Relaxed structures: CuBSe2

In CuBSe2, every Cu atom was replaced by Li or Au. Each began in the structure of CuBSe2, and the atoms and the lattice relaxed within its symmetry.

CuBSe2 (I-42d), relaxed in AM05 (VASP):
{"group": "I-42d", "cell": {"a": 5.253, "c": 9.651}, "sites": [["B", "4b", 0, 0, 0.5], ["Cu", "4a", 0, 0, 0], ["Se", "8d", 0.2047, 0.75, 0.625]]}

CuBSe2 (I-42d), relaxed in r2SCAN+D3(BJ)-ATM+SOC (our DFT code):
{"group": "I-42d", "cell": {"a": 5.268, "c": 9.639}, "sites": [["B", "4b", 0, 0, 0.5], ["Cu", "4a", 0, 0, 0], ["Se", "8d", 0.2041, 0.75, 0.625]]}

LiBSe2 (I-42d), relaxed in PBEsol (GPAW):
{"group": "I-42d", "cell": {"a": 5.707, "c": 8.601}, "sites": [["B", "4b", 0, 0, 0.5], ["Li", "4a", 0, 0, 0], ["Se", "8d", 0.1819, 0.75, 0.625]]}

LiBSe2 (I-42d), relaxed in r2SCAN+D3(BJ)-ATM+SOC (our DFT code):
{"group": "I-42d", "cell": {"a": 5.657, "c": 8.757}, "sites": [["B", "4b", 0, 0, 0.5], ["Li", "4a", 0, 0, 0], ["Se", "8d", 0.1846, 0.75, 0.625]]}

AuBSe2 (I-42d), unstable to distortion according to a learned potential, relaxed in PBEsol (GPAW):
{"group": "I-42d", "cell": {"a": 5.588, "c": 9.559}, "sites": [["Au", "4a", 0, 0, 0], ["B", "4b", 0, 0, 0.5], ["Se", "8d", 0.1771, 0.75, 0.625]]}

AuBSe2 (I-42d), unstable to distortion according to a learned potential, relaxed in AM05 (VASP):
{"group": "I-42d", "cell": {"a": 5.572, "c": 9.594}, "sites": [["Au", "4a", 0, 0, 0], ["B", "4b", 0, 0, 0.5], ["Se", "8d", 0.1786, 0.75, 0.625]]}

AuBSe2 (I-42d), unstable to distortion according to a learned potential, relaxed in r2SCAN+D3(BJ)-ATM+SOC (our DFT code):
{"group": "I-42d", "cell": {"a": 5.598, "c": 9.556}, "sites": [["Au", "4a", 0, 0, 0], ["B", "4b", 0, 0, 0.5], ["Se", "8d", 0.1773, 0.75, 0.625]]}
